Relaxed structures: BaZnGa

One point defect at a time was put into BaZnGa: Ga vacancy; Zn interstitial; Ga interstitial. The perfect cell has 24 atoms. Its lattice was held, and the atoms relaxed.

A neutral Ga vacancy in BaZnGa (P-6m2), 24-atom cell, relaxed in r2SCAN (VASP):
{"group": "P-6m2", "cell": {"a": 8.756, "c": 10.364}, "sites": [["Ba", "2i", "2/3", "1/3", 0.2633], ["Ba", "6n", 0.1673, 0.3346, 0.2503], ["Ga", "1b", 0, 0, 0.5], ["Ga", "3j", 0.0094, 0.5047, 0], ["Ga", "3k", 0.0033, 0.5016, 0.5], ["Zn", "1c", "1/3", "2/3", 0], ["Zn", "1d", "1/3", "2/3", 0.5], ["Zn", "3j", 0.3647, 0.1823, 0], ["Zn", "3k", 0.3314, 0.1657, 0.5]]}

A neutral Ga vacancy in BaZnGa (P-6m2), 24-atom cell, relaxed in PBEsol (GPAW):
{"group": "P-6m2", "cell": {"a": 8.721, "c": 10.089}, "sites": [["Ba", "2i", "2/3", "1/3", 0.261], ["Ba", "6n", 0.167, 0.334, 0.25], ["Ga", "1b", 0, 0, 0.5], ["Ga", "3j", 0.0078, 0.5039, 0], ["Ga", "3k", 0.0025, 0.5013, 0.5], ["Zn", "1c", "1/3", "2/3", 0], ["Zn", "1d", "1/3", "2/3", 0.5], ["Zn", "3j", 0.356, 0.178, 0], ["Zn", "3k", 0.3317, 0.1658, 0.5]]}

A neutral Zn interstitial in BaZnGa (P-6m2), 24-atom cell, relaxed in r2SCAN (VASP):
{"group": "P3m1", "cell": {"a": 8.756, "c": 10.364}, "sites": [["Ba", "1a", 0, 0, 0.5407], ["Ba", "1a", 0, 0, 0.9553], ["Ba", "3d", 0.0002, 0.5001, 0.999], ["Ba", "3d", 0.5001, 0.0002, 0.4968], ["Ga", "1b", "1/3", "2/3", 0.248], ["Ga", "1b", "1/3", "2/3", 0.7469], ["Ga", "3d", 0.3354, 0.1677, 0.2477], ["Ga", "3d", 0.343, 0.1715, 0.748], ["Zn", "1a", 0, 0, 0.248], ["Zn", "1c", "2/3", "1/3", 0.2482], ["Zn", "1c", "2/3", "1/3", 0.7487], ["Zn", "3d", 0.1683, 0.3365, 0.2485], ["Zn", "3d", 0.1709, 0.3418, 0.7482]]}

A neutral Zn interstitial in BaZnGa (P-6m2), 24-atom cell, relaxed in PBEsol (GPAW):
{"group": "P3m1", "cell": {"a": 8.721, "c": 10.089}, "sites": [["Ba", "1a", 0, 0, 0.5433], ["Ba", "1a", 0, 0, 0.9528], ["Ba", "3d", 0.0004, 0.5002, 0.9997], ["Ba", "3d", 0.0005, 0.5002, 0.4963], ["Ga", "1b", "1/3", "2/3", 0.248], ["Ga", "1b", "1/3", "2/3", 0.7481], ["Ga", "3d", 0.3364, 0.1682, 0.248], ["Ga", "3d", 0.3443, 0.1722, 0.748], ["Zn", "1a", 0, 0, 0.2481], ["Zn", "1c", "2/3", "1/3", 0.2481], ["Zn", "1c", "2/3", "1/3", 0.748], ["Zn", "3d", 0.1681, 0.3362, 0.248], ["Zn", "3d", 0.171, 0.342, 0.748]]}

A neutral Ga interstitial in BaZnGa (P-6m2), 24-atom cell, relaxed in r2SCAN (VASP):
{"group": "P3m1", "cell": {"a": 8.756, "c": 10.364}, "sites": [["Ba", "1b", "1/3", "2/3", 0.0145], ["Ba", "1b", "1/3", "2/3", 0.4967], ["Ba", "3d", 0.3312, 0.1656, 0.5124], ["Ba", "3d", 0.3731, 0.1866, 0.9936], ["Ga", "1a", 0, 0, 0.3072], ["Ga", "1c", "2/3", "1/3", 0.2657], ["Ga", "1c", "2/3", "1/3", 0.7347], ["Ga", "3d", 0.1615, 0.323, 0.2452], ["Ga", "3d", 0.1685, 0.3371, 0.7576], ["Zn", "1a", 0, 0, 0.0777], ["Zn", "1a", 0, 0, 0.8183], ["Zn", "3d", 0.0027, 0.5013, 0.7472], ["Zn", "3d", 0.5, 0.0001, 0.2558]]}

A neutral Ga interstitial in BaZnGa (P-6m2), 24-atom cell, relaxed in PBEsol (GPAW):
{"group": "P3m1", "cell": {"a": 8.721, "c": 10.089}, "sites": [["Ba", "1b", "1/3", "2/3", 0.0117], ["Ba", "1b", "1/3", "2/3", 0.4985], ["Ba", "3d", 0.3312, 0.1656, 0.5135], ["Ba", "3d", 0.3756, 0.1878, 0.9942], ["Ga", "1a", 0, 0, 0.3122], ["Ga", "1c", "2/3", "1/3", 0.2715], ["Ga", "1c", "2/3", "1/3", 0.7325], ["Ga", "3d", 0.1615, 0.3231, 0.2412], ["Ga", "3d", 0.1664, 0.3329, 0.7595], ["Zn", "1a", 0, 0, 0.0735], ["Zn", "1a", 0, 0, 0.8127], ["Zn", "3d", 0.0006, 0.5003, 0.2564], ["Zn", "3d", 0.0043, 0.5021, 0.7476]]}
